Relaxed structures: ZrTiI4

One point defect at a time was put into a sheet of ZrTiI4: I vacancy (site 2 of 4); Zr vacancy; Ti-on-Zr antisite. The perfect cell has 36 atoms. Its lattice was held, and the atoms relaxed.

A sheet of ZrTiI4, relaxed in r2SCAN:
36
Lattice="11.2933 6.8218 0 -11.2933 6.8218 0 0 0 17.3008" pbc="T T F"
I -5.647 3.464 6.541
I -1.882 3.464 6.541
I 1.882 3.464 6.541
I 5.647 3.464 6.541
I -1.882 10.286 6.541
I 1.882 10.286 6.541
I -7.529 6.788 6.971
I -3.764 6.788 6.971
I 0 6.788 6.971
I 3.764 6.788 6.971
I 7.529 6.788 6.971
I 0 13.609 6.971
Ti -3.764 4.008 8.591
Ti 0 4.008 8.591
Ti 3.764 4.008 8.591
Ti -3.764 10.83 8.591
Ti 0 10.83 8.591
Ti 3.764 10.83 8.591
Zr -1.882 1.525 8.652
Zr 1.882 1.525 8.652
Zr -5.647 8.347 8.652
Zr -1.882 8.347 8.652
Zr 1.882 8.347 8.652
Zr 5.647 8.347 8.652
I -5.647 5.58 10.126
I -1.882 5.58 10.126
I 1.882 5.58 10.126
I 5.647 5.58 10.126
I -1.882 12.402 10.126
I 1.882 12.402 10.126
I 0 2.24 10.775
I -7.529 9.062 10.775
I -3.764 9.062 10.775
I 0 9.062 10.775
I 3.764 9.062 10.775
I 7.529 9.062 10.775

A sheet of ZrTiI4, relaxed in HSE06:
36
Lattice="11.1784 6.7733 0 -11.1784 6.7733 0 0 0 17.3008" pbc="T T F"
I -5.589 3.43 6.547
I -1.863 3.43 6.547
I 1.863 3.43 6.547
I 5.589 3.43 6.547
I -1.863 10.203 6.547
I 1.863 10.203 6.547
I -7.452 6.725 6.99
I -3.726 6.725 6.99
I 0 6.725 6.99
I 3.726 6.725 6.99
I 7.452 6.725 6.99
I 0 13.498 6.99
Ti -3.726 3.977 8.588
Ti 0 3.977 8.588
Ti 3.726 3.977 8.588
Ti -3.726 10.75 8.588
Ti 0 10.75 8.588
Ti 3.726 10.75 8.588
Zr -1.863 1.519 8.652
Zr 1.863 1.519 8.652
Zr -5.589 8.292 8.652
Zr -1.863 8.292 8.652
Zr 1.863 8.292 8.652
Zr 5.589 8.292 8.652
I -5.589 5.548 10.118
I -1.863 5.548 10.118
I 1.863 5.548 10.118
I 5.589 5.548 10.118
I -1.863 12.321 10.118
I 1.863 12.321 10.118
I 0 2.239 10.761
I -7.452 9.013 10.761
I -3.726 9.013 10.761
I 0 9.013 10.761
I 3.726 9.013 10.761
I 7.452 9.013 10.761

A neutral I vacancy (site 2 of 4) in a sheet of ZrTiI4, 36-atom cell, spin-polarized, relaxed in r2SCAN:
35
Lattice="11.2933 6.8218 0 -11.2933 6.8218 0 0 0 17.3008" pbc="T T F"
I 1.882 3.393 6.447
I -1.717 10.283 6.544
I 5.481 10.283 6.544
I -1.896 3.468 6.572
I 5.661 3.468 6.572
I 0.046 6.845 6.926
I 3.719 6.845 6.926
I -7.574 6.727 6.986
I -3.775 6.799 6.953
I 7.54 6.799 6.953
I 0.045 13.548 6.986
Ti -3.864 4.005 8.548
Ti -3.664 10.827 8.548
Ti 0.148 4.026 8.561
Ti 3.616 4.026 8.561
Zr 1.882 8.412 8.648
Ti 0.158 10.856 8.646
Ti 3.607 10.856 8.646
Zr -1.868 1.505 8.654
Zr 1.882 1.53 8.657
Zr -5.661 8.327 8.654
Zr -1.86 8.343 8.653
Zr 5.624 8.343 8.653
I -5.657 5.592 10.142
I -1.88 5.554 10.059
I 5.645 5.554 10.059
I -1.871 12.413 10.142
I 1.882 5.594 10.187
I 1.882 12.458 10.274
I -3.764 9.052 10.745
I 7.529 9.052 10.745
I -0.002 2.25 10.779
I 0 9.036 10.817
I 3.764 9.036 10.817
I -7.527 9.071 10.779

A neutral I vacancy (site 2 of 4) in a sheet of ZrTiI4, 36-atom cell, spin-polarized, relaxed in PBEsol:
35
Lattice="11.0285 6.67 0 -11.0285 6.67 0 0 0 17.3008" pbc="T T F"
I 1.838 3.332 6.529
I -1.86 3.351 6.542
I 5.536 3.351 6.542
I -1.724 10.036 6.552
I 5.4 10.036 6.552
I -7.391 6.518 7.019
I -3.675 6.579 6.997
I 0.025 6.623 6.961
I 3.651 6.623 6.961
I 7.351 6.579 6.997
I 0.038 13.188 7.019
Ti 0.01 3.952 8.549
Ti 3.666 3.952 8.549
Ti -3.717 3.958 8.557
Zr 1.838 8.191 8.646
Ti -3.636 10.628 8.557
Ti 0.011 10.648 8.647
Ti 3.665 10.648 8.647
Zr -1.834 1.458 8.656
Zr 1.838 1.465 8.67
Zr -5.518 8.128 8.656
Zr -1.809 8.148 8.661
Zr 5.485 8.148 8.661
I -1.837 5.47 10.083
I 1.838 5.477 10.098
I 5.513 5.47 10.083
I -5.505 5.487 10.157
I -1.847 12.157 10.157
I 1.838 12.16 10.189
I -3.676 2.238 10.729
I -0.003 2.252 10.74
I 3.68 2.252 10.74
I -3.676 8.908 10.729
I 0.005 8.884 10.778
I 3.671 8.884 10.778

A neutral Zr vacancy in a sheet of ZrTiI4, 36-atom cell, spin-polarized, relaxed in r2SCAN:
35
Lattice="11.2933 6.8218 0 -11.2933 6.8218 0 0 0 17.3008" pbc="T T F"
I -1.879 10.164 6.425
I 5.644 10.164 6.425
I 1.882 3.409 6.48
I -1.886 3.498 6.624
I 5.65 3.498 6.624
I -3.868 6.74 6.941
I 7.633 6.74 6.941
I -0.014 6.749 7.038
I 3.778 6.749 7.038
I -7.519 6.769 6.985
I 1.882 10.168 6.961
I -0.01 13.591 6.985
Ti -3.943 4.05 8.549
Ti -3.586 10.871 8.549
Ti 0.177 4.094 8.601
Ti 3.588 4.094 8.601
Zr -1.997 8.267 8.589
Zr 5.762 8.267 8.589
Ti -0.258 11.009 8.575
Ti 4.023 11.009 8.575
Zr -1.852 1.544 8.674
Zr 1.882 1.524 8.663
Zr -5.677 8.366 8.674
I -1.908 5.555 10.095
I 5.673 5.555 10.095
I 1.882 12.404 10.13
I 1.882 5.522 10.288
I -5.606 5.671 10.258
I 9.37 5.671 10.258
I 0.01 9.051 10.481
I 3.754 9.051 10.481
I 0.009 2.241 10.786
I -7.538 9.063 10.786
I -3.758 9.084 10.757
I 7.523 9.084 10.757

A neutral Zr vacancy in a sheet of ZrTiI4, 36-atom cell, spin-polarized, relaxed in PBEsol:
35
Lattice="11.0285 6.67 0 -11.0285 6.67 0 0 0 17.3008" pbc="T T F"
I -1.888 9.948 6.47
I 5.564 9.948 6.47
I -1.818 3.373 6.581
I 1.838 3.356 6.557
I 5.494 3.373 6.581
I -3.738 6.537 6.958
I 7.415 6.537 6.958
I -7.338 6.574 6.983
I 1.838 9.875 7.037
I -0.015 13.244 6.983
I -0.006 6.57 7.081
I 3.682 6.57 7.081
Ti -3.733 3.971 8.553
Ti 0.06 4.023 8.592
Ti 3.616 4.023 8.592
Zr -1.963 8.096 8.618
Zr 5.639 8.096 8.618
Ti -3.62 10.641 8.553
Ti -0.31 10.756 8.563
Ti 3.986 10.756 8.563
Zr -1.844 1.476 8.665
Zr 1.838 1.451 8.656
Zr -5.509 8.146 8.665
I -1.842 5.477 10.112
I 5.518 5.477 10.112
I 1.838 12.118 10.066
I 1.838 5.425 10.197
I -5.443 5.545 10.237
I 9.12 5.545 10.237
I 0.016 8.889 10.489
I 3.66 8.889 10.489
I 0.009 2.235 10.732
I 3.667 2.235 10.732
I -3.665 2.272 10.744
I -3.688 8.942 10.744

A neutral Ti-on-Zr antisite in a sheet of ZrTiI4, 36-atom cell, relaxed in r2SCAN:
36
Lattice="11.2933 6.8218 0 -11.2933 6.8218 0 0 0 17.3008" pbc="T T F"
I -5.642 3.461 6.536
I 1.882 3.479 6.55
I -1.887 10.283 6.536
I -1.869 3.483 6.552
I 5.634 3.483 6.552
I 1.882 10.232 6.58
I -7.532 6.79 6.965
I -3.768 6.788 6.961
I 0.041 6.828 7.045
I 3.723 6.828 7.045
I 7.533 6.788 6.961
I 0.003 13.612 6.965
Ti -3.758 4.005 8.593
Ti 0.015 4.023 8.608
Ti 3.75 4.023 8.608
Zr -1.908 8.341 8.647
Zr 5.672 8.341 8.647
Ti 1.882 8.406 8.637
Ti -3.771 10.827 8.593
Ti 0 10.817 8.577
Ti 3.765 10.817 8.577
Zr -1.879 1.528 8.651
Zr 1.882 1.529 8.65
Zr -5.65 8.35 8.651
I -5.654 5.57 10.118
I -1.89 5.578 10.133
I 1.882 5.591 10.128
I 5.654 5.578 10.133
I -1.875 12.391 10.118
I 1.882 12.387 10.114
I 0.045 9.019 10.695
I 3.719 9.019 10.695
I 0.001 2.236 10.777
I -7.53 9.057 10.777
I -3.763 9.059 10.781
I 7.528 9.059 10.781

A neutral Ti-on-Zr antisite in a sheet of ZrTiI4, 36-atom cell, relaxed in PBEsol:
36
Lattice="11.0285 6.67 0 -11.0285 6.67 0 0 0 17.3008" pbc="T T F"
I -5.512 3.35 6.547
I -1.841 10.02 6.547
I -1.828 3.368 6.557
I 1.838 3.366 6.558
I 5.504 3.368 6.557
I 1.838 9.949 6.59
I -7.358 6.575 7
I -3.681 6.576 6.99
I 7.357 6.576 6.99
I 0.006 13.245 7
I 0.039 6.618 7.068
I 3.637 6.618 7.068
Ti -3.672 3.958 8.572
Ti 0.007 3.975 8.582
Ti 3.669 3.975 8.582
Ti -3.68 10.628 8.572
Ti 0.008 10.613 8.561
Ti 3.668 10.613 8.561
Zr -1.837 1.471 8.664
Zr 1.838 1.475 8.665
Zr -5.516 8.141 8.664
Zr -1.868 8.135 8.659
Zr 5.544 8.135 8.659
Ti 1.838 8.177 8.652
I -5.524 5.47 10.116
I -1.847 5.48 10.13
I 1.838 5.521 10.1
I 5.523 5.48 10.13
I -1.828 12.14 10.116
I 1.838 12.136 10.119
I 0.045 8.862 10.674
I 3.631 8.862 10.674
I -3.675 2.244 10.756
I 0.001 2.249 10.75
I 3.675 2.249 10.75
I -3.677 8.914 10.756

A neutral Ti-on-Zr antisite in a sheet of ZrTiI4, 36-atom cell, relaxed in HSE06:
36
Lattice="11.1784 6.7733 0 -11.1784 6.7733 0 0 0 17.3008" pbc="T T F"
I -5.584 3.428 6.546
I -1.869 10.202 6.546
I -1.848 3.449 6.557
I 1.863 3.445 6.556
I 5.574 3.449 6.557
I 1.863 10.145 6.579
I -7.455 6.728 6.981
I -3.726 6.727 6.98
I 7.452 6.727 6.98
I 0.003 13.502 6.981
I 0.045 6.766 7.064
I 3.682 6.766 7.064
Zr -1.861 1.522 8.648
Zr 1.863 1.522 8.648
Ti -3.712 3.976 8.59
Ti 0.017 3.993 8.607
Ti 3.709 3.993 8.607
Zr -5.591 8.295 8.648
Zr -1.88 8.289 8.648
Zr 5.606 8.289 8.648
Ti 1.863 8.359 8.639
Ti -3.741 10.749 8.59
Ti 0.004 10.727 8.575
Ti 3.722 10.727 8.575
I -5.596 5.535 10.105
I -1.867 5.547 10.126
I 5.593 5.547 10.126
I 1.863 5.561 10.122
I -1.856 12.308 10.105
I 1.863 12.305 10.104
I 0.045 8.967 10.689
I 3.681 8.967 10.689
I 0.001 2.234 10.762
I -7.454 9.007 10.762
I -3.725 9.009 10.765
I 7.452 9.009 10.765
